Relaxed structures: W2S3Se

One point defect at a time was put into W2S3Se: S vacancy (site 1 of 3); S-on-Se antisite; W vacancy (site 4 of 4). The perfect cell has 24 atoms. Its lattice was held, and the atoms relaxed.

A neutral S vacancy (site 1 of 3) in W2S3Se (Pmm2), 24-atom cell, relaxed in PBE+D3(BJ):
23
Lattice="-3.1847 0 -5.5116 3.1847 0 -5.5116 0 -12.3412 0" pbc="T T T"
Se 0.002 -7.874 -9.192
Se -0.024 -4.484 -9.176
W 0 0.001 -9.178
S 0.002 -10.774 -7.339
W 0.051 -6.165 -7.292
S -0.001 -1.566 -7.34
S -1.592 -4.622 -6.471
W -1.592 -12.34 -6.425
S -1.592 -7.735 -6.432
S 1.592 -4.559 -6.445
W 1.592 -0.002 -6.426
W 1.592 -6.167 -4.7
S -1.592 -10.777 -4.589
S 1.592 -10.779 -4.59
W -1.592 -6.177 -4.625
S -1.592 -1.562 -4.589
S 1.592 -1.563 -4.588
Se -0.002 -7.874 -3.68
Se 0.024 -4.484 -3.664
W 0 0.001 -3.666
S -0.002 -10.774 -1.827
W -0.051 -6.165 -1.78
S 0.001 -1.566 -1.829

A neutral S-on-Se antisite in W2S3Se (Pmm2), 24-atom cell, relaxed in PBE+D3(BJ):
24
Lattice="-3.1847 0 -5.5116 3.1847 0 -5.5116 0 -12.3412 0" pbc="T T T"
W 0 -12.335 -9.183
S 0 -7.74 -9.184
Se 0 -4.46 -9.184
S 0 -10.764 -7.349
W 0 -6.194 -7.336
S 0 -1.558 -7.344
W -1.592 -12.332 -6.431
W 1.592 -12.332 -6.431
S -1.592 -7.767 -6.434
S 1.592 -7.767 -6.434
S -1.59 -4.625 -6.433
S 1.59 -4.625 -6.433
S -1.596 -10.769 -4.593
S 1.596 -10.769 -4.593
W -1.604 -6.195 -4.615
W 1.604 -6.195 -4.615
S -1.591 -1.555 -4.595
S 1.591 -1.555 -4.595
W 0 -12.332 -3.673
Se 0 -7.904 -3.673
Se 0 -4.486 -3.675
S 0 -10.768 -1.833
W 0 -6.193 -1.811
S 0 -1.558 -1.834

A neutral W vacancy (site 4 of 4) in W2S3Se (Pmm2), 24-atom cell, relaxed in PBE+D3(BJ):
{"group": "Amm2", "cell": {"a": 12.341, "b": 6.369, "c": 11.023}, "sites": [["S", "4c", 0.1268, 0, 0.6653], ["S", "4c", 0.127, 0, 0.1655], ["S", "8f", 0.1268, 0.2498, 0.9157], ["S", "8f", 0.372, 0.247, 0.0852], ["Se", "4c", 0.3637, 0, 0.829], ["Se", "4c", 0.3665, 0, 0.3354], ["W", "2a", 0, 0, 0.3322], ["W", "2a", 0, 0, 0.8321], ["W", "2b", 0.5, 0, 0.1595], ["W", "4d", 0, 0.2499, 0.0824], ["W", "4e", 0.5, 0.2395, 0.9265]]}
